Crystal record: P3Se4 (R-3m)

This crystal was modelled from Bi3Se4 (R-3m) by replacing Bi by P.

How was it computed?
r2SCAN+rVV10: meta-GGA DFT (our DFT code), gave the structure
rVV10: plane-wave DFT (our DFT code), relaxed for itself

Computing times, on virtual CPUs of a shared AMD EPYC server
Method | k-points | One run
r2SCAN+rVV10 (our DFT code) | 11×11×11 | 93 s on 1 CPU
rVV10 (our DFT code) | 11×11×11 | 64 s on 1 CPU
r2SCAN+rVV10 (VASP) | 11×11×11 | not given
HSE06 (our DFT code) | 9×9×9 | 39 s on 12 CPUs
One run is the wall time to compute the 7-atom cell from scratch, at fixed geometry with those k-points, plus any analysis of its bands, orbitals and charges, which differs between methods.

A machine-learned potential finds that this structure, once disturbed, distorts and gains at least 81 meV per atom. The formation energy's elemental references include orthorhombic P. The density of states is a broadened average over interpolated bands, and can be 20% or more from the value at the Fermi level itself.

Where are the atoms?
The crystal is trigonal (R-3m). Its primitive cell in JSON:
{"lattice_angstrom": [[-3.7255, 0.0, 0.0], [1.8628, -3.2264, 0.0], [1.8628, 1.0755, 11.8992]], "species": ["Se", "Se", "Se", "Se", "P", "P", "P"], "fractional": [[0.2507, 0.1253, 0.376], [0.7493, 0.8747, 0.624], [0.5823, 0.2912, 0.8735], [0.4177, 0.7088, 0.1265], [0.0, 0.0, 0.0], [0.8438, 0.4219, 0.2656], [0.1562, 0.5781, 0.7344]]}

What does the calculation predict?
Method | Formation energy (eV/atom) | Volume per atom (Å³) | Density of states at E_F (states/eV per atom) | Highest phonon at Γ (cm⁻¹)
r2SCAN+rVV10 | 0.187 | 20.43 | 0.42 | n/a
rVV10 | 0.175 | 21.69 | 0.46 | 278

It has no band gap in r2SCAN+rVV10, and the states at the Fermi level are mainly P p and Se p. It has none in HSE06 either.

What is known of its stability?
At 0 K, r2SCAN+rVV10 finds a vibration that is very soft or unstable. In r2SCAN+rVV10 it is unstable against its elements.